Relaxed structures: SnZnSSe

One point defect at a time was put into SnZnSSe: Se-on-S antisite; Se vacancy. The perfect cell has 28 atoms. Its lattice was held, and the atoms relaxed.

A neutral Se-on-S antisite in SnZnSSe (R3m), 28-atom cell, relaxed in rev-vdW-DF2 (VASP):
{"group": "R3", "cell": {"a": 10.298, "c": 23.869}, "sites": [["S", "9b", 0.0455, 0.8093, 0.4637], ["S", "9b", 0.1421, 0.4303, 0.7964], ["Se", "3a", 0, 0, 0.5922], ["Se", "3a", 0, 0, 0.804], ["Se", "9b", 0.0474, 0.8093, 0.258], ["Se", "9b", 0.1419, 0.4275, 0.5919], ["Sn", "3a", 0, 0, 0.3225], ["Sn", "9b", 0.0475, 0.8093, 0.9895], ["Sn", "9b", 0.1431, 0.4277, 0.3228], ["Zn", "3a", 0, 0, 0.4452], ["Zn", "9b", 0.0452, 0.8082, 0.1121], ["Zn", "9b", 0.138, 0.4213, 0.4431]]}

A neutral Se vacancy in SnZnSSe (R3m), 28-atom cell, relaxed in rev-vdW-DF2 (VASP):
{"group": "R3", "cell": {"a": 10.298, "c": 23.869}, "sites": [["S", "3a", 0, 0, 0.3747], ["S", "9b", 0.0477, 0.8103, 0.0331], ["S", "9b", 0.1436, 0.4275, 0.3658], ["Se", "9b", 0.0569, 0.8099, 0.8313], ["Se", "9b", 0.1407, 0.4165, 0.1644], ["Sn", "3a", 0, 0, 0.8937], ["Sn", "9b", 0.055, 0.8137, 0.5603], ["Sn", "9b", 0.1666, 0.4594, 0.8938], ["Zn", "3a", 0, 0, 0.0147], ["Zn", "9b", 0.0492, 0.8102, 0.6828], ["Zn", "9b", 0.1451, 0.4309, 0.0185]]}
